Crystal record: NiCr2SnO6 (R3)

NiCr2SnO6 was built from MnCr2SnO6 (R3) by replacing Mn by Ni.

How was it computed?
The geometry is from r2SCAN (VASP, 520 eV cutoff) under symmetry constraints. Single-point runs followed with the hybrid HSE06 (VASP). Values from PBEsol (VASP) follow a separate relaxation.

Computing times, on virtual CPUs of a shared AMD EPYC server
Method | k-points | One run
r2SCAN (VASP) | 8×8×8 | not given
PBEsol (VASP) | 8×8×8 | not given
SCAN0 (VASP) | 4×4×4 | not given
HSE06 (VASP) | 4×4×4 | not given
PBEsol+DMFT (w2dynamics) | 8×8×8 | 23 min on 8 CPUs
One run is the wall time to compute the 10-atom cell from scratch, at fixed geometry with those k-points, plus any analysis of its bands, orbitals and charges, which differs between methods. DMFT's k-points and times are for primitive cells, which can have fewer atoms, and one run covers its bands and all the iterations of its loop.

Bulk NiCr2SnO6 was computed with one antiparallel order, which can lower its symmetry. At its relaxed geometry under PBEsol, the parallel order ends about 80 meV per magnetic atom higher, and no other order was tried.

Where are the atoms?
The crystal is trigonal, R3 (No. 146, hexagonal axes), with a = 5.113 Å, c = 13.756 Å. Its sites are O 9b (0.3099, 0.0176, 0.1170), 9b (0.3161, 0.3569, 0.2834); Cr 3a (0, 0, 0.2155), 3a (0, 0, 0.7129); Ni 3a (0, 0, 0.0120); Sn 3a (0, 0, 0.5093).

What does the calculation predict?
Band gap (eV): r2SCAN gives 2.23, HSE06 gives 4.21, PBEsol gives 0.99
Formation energy (eV/atom): r2SCAN gives −1.974, PBEsol gives −1.627
Spin moment per atom (μB): r2SCAN gives 0.40, HSE06 gives 0.40, PBEsol gives 0.40
Volume per atom (Å³): r2SCAN gives 10.38, PBEsol gives 10.20

In r2SCAN the valence edge is mainly Cr d and O p; the conduction edge is mainly Cr d. SCAN0 typically makes a semiconductor's gap 0.7 eV too wide. The hybrid SCAN0 in the program VASP disagrees on the band gap, giving 5.74 eV. Dynamical mean-field theory (PBEsol+DMFT in w2dynamics; U = 5.7 eV and J = 0.7 eV on Cr d; U = 8.9 eV and J = 0.93 eV on Ni d; a static U of 8 eV on O p) describes the paramagnet at 600 K. Such results depend on U and J, and a gap is typically 0.6 eV off. The paramagnet is an insulator, whose states are 80% Cr and Ni d just below the gap and 81% just above. It has a gap of about 2.9 eV and unscreened d moments of up to 2.9 μB.

What is known of its stability?
At 0 K, the machine-learned potential SevenNet-0 finds no imaginary vibration in a supercell of 80 atoms.